Relaxed structures: Ba3HfTi2O9

In Ba3HfTi2O9, every Ti atom was replaced by Zr, Sn or Pb. Each began in the structure of Ba3HfTi2O9, and the atoms and the lattice relaxed within its symmetry.

Ba3HfTi2O9 (P4mm), unstable to distortion according to a learned potential, relaxed in r2SCAN:
{"group": "P4mm", "cell": {"a": 4.069, "c": 12.141}, "sites": [["Ba", "1b", 0.5, 0.5, 0.1838], ["Ba", "1b", 0.5, 0.5, 0.5346], ["Ba", "1b", 0.5, 0.5, 0.8585], ["Hf", "1a", 0, 0, 0.3606], ["O", "1a", 0, 0, 0.1798], ["O", "1a", 0, 0, 0.5313], ["O", "1a", 0, 0, 0.855], ["O", "2c", 0, 0.5, 0.02], ["O", "2c", 0, 0.5, 0.3542], ["O", "2c", 0, 0.5, 0.6934], ["Ti", "1a", 0, 0, 0.0238], ["Ti", "1a", 0, 0, 0.6972]]}

Ba3HfZr2O9 (P4/mmm), held on the lattice of Ba3HfTi2O9, relaxed in r2SCAN:
{"group": "P4/mmm", "cell": {"a": 4.069, "c": 12.142}, "sites": [["Ba", "1d", 0.5, 0.5, 0.5], ["Ba", "2h", 0.5, 0.5, 0.1661], ["Hf", "1a", 0, 0, 0], ["O", "1b", 0, 0, 0.5], ["O", "2f", 0, 0.5, 0], ["O", "2g", 0, 0, 0.1657], ["O", "4i", 0, 0.5, 0.333], ["Zr", "2g", 0, 0, 0.3329]]}

Ba3HfZr2O9 (P4/mmm), held on the lattice of Ba3HfTi2O9, relaxed in PBE:
{"group": "P4/mmm", "cell": {"a": 4.087, "c": 12.329}, "sites": [["Ba", "1d", 0.5, 0.5, 0.5], ["Ba", "2h", 0.5, 0.5, 0.1663], ["Hf", "1a", 0, 0, 0], ["O", "1b", 0, 0, 0.5], ["O", "2f", 0, 0.5, 0], ["O", "2g", 0, 0, 0.166], ["O", "4i", 0, 0.5, 0.3331], ["Zr", "2g", 0, 0, 0.333]]}
